Relaxed structures: BaSnF4

In BaSnF4, one Sn atom in 4 was replaced by Sb or Bi. All runs used one cell of 24 atoms, in which the atoms and the lattice relaxed.

Sb substituting for Sn in BaSnF4 (P4/nmm), 1 in 4, spin-polarized, relaxed in PBE+D3(BJ) (GPAW):
{"group": "I4mm", "cell": {"a": 6.231, "c": 21.01}, "sites": [["Ba", "2a", 0, 0, 0.0719], ["Ba", "2a", 0, 0, 0.5725], ["Ba", "4b", 0, 0.5, 0.4317], ["F", "2a", 0, 0, 0.4025], ["F", "2a", 0, 0, 0.8986], ["F", "4b", 0, 0.5, 0.0968], ["F", "8c", 0.2387, 0.2387, 0.3361], ["F", "8c", 0.2479, 0.2479, 0.1639], ["F", "8c", 0.2493, 0.2493, 0.4996], ["Sb", "2a", 0, 0, 0.3064], ["Sn", "2a", 0, 0, 0.7989], ["Sn", "4b", 0, 0.5, 0.1971]]}

Bi substituting for Sn in BaSnF4 (P4/nmm), 1 in 4, spin-polarized, relaxed in PBE+D3(BJ) (GPAW):
{"group": "I4mm", "cell": {"a": 6.249, "c": 20.974}, "sites": [["Ba", "2a", 0, 0, 0.0687], ["Ba", "2a", 0, 0, 0.5712], ["Ba", "4b", 0, 0.5, 0.4302], ["Bi", "2a", 0, 0, 0.2965], ["F", "2a", 0, 0, 0.3991], ["F", "2a", 0, 0, 0.9053], ["F", "4b", 0, 0.5, 0.0972], ["F", "8c", 0.2482, 0.2482, 0.4999], ["F", "8c", 0.2484, 0.2484, 0.8367], ["F", "8c", 0.2496, 0.2496, 0.1648], ["Sn", "2a", 0, 0, 0.8053], ["Sn", "4b", 0, 0.5, 0.1967]]}
